Hexagonal VPtSi from first principles

This crystal was built from VRuSi (P-62m; itself made from ZrRuSi by substitution) by replacing Ru by Pt.

We optimised the atoms and lattice with plane-wave PBE in VASP, keeping the symmetry. We then ran r2SCAN+rVV10 (VASP) on the result. For comparison we relaxed it with the machine-learned potential PET-OMat-S.

Computing times, on virtual CPUs of a shared server
Method | k-points | One run
PBE (VASP) | 6×6×9 | 2.4 min on 2 CPUs
r2SCAN+rVV10 (VASP) | 6×6×9 | 8.2 min on 2 CPUs
PET-OMat-S | n/a | under 1 s on 1 CPU
One run is the wall time to compute the 9-atom cell from scratch, at fixed geometry with those k-points, plus any analysis of its bands, orbitals and charges, which differs between methods.

The density of states is a broadened average over interpolated bands, and can be 20% or more from the value at the Fermi level itself. Bulk VPtSi was computed with parallel spins. At its relaxed geometry under PBE, one antiparallel start ends about 50 meV per magnetic atom lower, so the moment, gap and stability given are not the ground state's.

The crystal is hexagonal (P-62m). Its primitive cell in extended XYZ format, in Å:
9
Lattice="6.2828 0 0 -3.1414 5.441 0 0 0 3.7908" pbc="T T T"
Si 0 0 1.895
Si 3.141 1.814 0
Si 0 3.627 0
V 1.295 2.242 1.895
V 3.693 0 1.895
V -1.847 3.199 1.895
Pt -0.82 1.42 0
Pt 1.64 0 0
Pt 2.321 4.021 0

At 0 K, PET-OMat-S finds no imaginary vibration in a supercell of 72 atoms.

Property | PBE | PET-OMat-S | r2SCAN+rVV10
Formation energy (eV/atom) | −0.621 | −0.618 | n/a
Spin moment per atom (μB) | 0.38 | n/a | 0.51
Volume per atom (Å³) | 14.40 | 14.50 | n/a
Bulk modulus (GPa) | n/a | 175 | n/a
Density of states at E_F (states/eV per atom) | 0.55 | n/a | 0.54

It has no band gap in PBE, and the states at the Fermi level are mainly V d.

A sample of this composition has been made, with a cell that fits Pnma (Ackerbauer, 2009).